Computed properties of K4H4TeS3 (P1)

This crystal was modelled from KHTe (P1) by replacing 75% of the Te by S in an ordered pattern.

We optimised the atoms and lattice with plane-wave PBEsol in our DFT code. For comparison we relaxed it with the hybrid HSE06 (our DFT code) and r2SCAN (our DFT code).

Computing times, on virtual CPUs of a shared Intel Xeon server
Method | k-points | One run
PBEsol (our DFT code) | 5×4×4 | 95 s on 1 CPU
r2SCAN (our DFT code) | 5×4×4 | 76 s on 1 CPU
HSE06 (our DFT code) | 3×2×2 | 84 s on 1 CPU
HSE06 (VASP) | 3×2×2 | not given
One run is the wall time to compute the 12-atom cell from scratch, at fixed geometry with those k-points, plus any analysis of its bands, orbitals and charges, which differs between methods. Semilocal runs correct the energies, forces and stresses of HSE06 (our DFT code) for a coarse k-mesh, and a single run's time leaves them out.

Spin-orbit coupling is left out of the properties listed below, though the crystal holds Te. The formation energy's elemental references include the S8 molecule. The HSE06 k-mesh is coarse, which can put its gap about 0.05 eV off.

Method | Band gap (eV) | Formation energy (eV/atom) | Volume per atom (Å³) | Mean static permittivity
PBEsol | 1.03 | −0.599 | 22.37 | n/a
HSE06 | 2.09 | −0.635 | 24.01 | n/a
r2SCAN | 1.38 | −0.703 | 23.51 | 7.1

In PBEsol the gap is indirect; the valence edge is mainly S p and Te p; the conduction edge is mainly S p and Te p. GAM in the program VASP has no result, as its relaxation didn't settle in 14 steps. The machine-learned potential PET-MAD-S 1.6+D3(BJ) has no result, as it relaxes the crystal to another structure.

At 0 K, PBEsol finds no imaginary vibration at the zone centre. Its PBEsol energy of mixing from KHTe and KHS in the P1 structure is +9 meV/atom.

The crystal is triclinic (P1). Its primitive cell in POSCAR format:
K4H4TeS3
1.0
-2.7996 4.541 0.2193
-2.76 -4.1735 5.6648
5.0376 0.2192 5.4067
H K S Te
4 4 3 1
Direct
0.0647 0.7012 0.292
0.5989 0.1758 0.7458
0.5061 0.1646 0.8127
0.9248 0.7097 0.2961
0.9833 0.0146 0.9862
0.5036 0.4823 0.4918
0.1994 0.8811 0.6155
0.7598 0.4466 0.0651
0.4157 0.7501 0.0703
0.959 0.2566 0.5532
0.0974 0.4311 0.7595
0.5877 0.9671 0.2963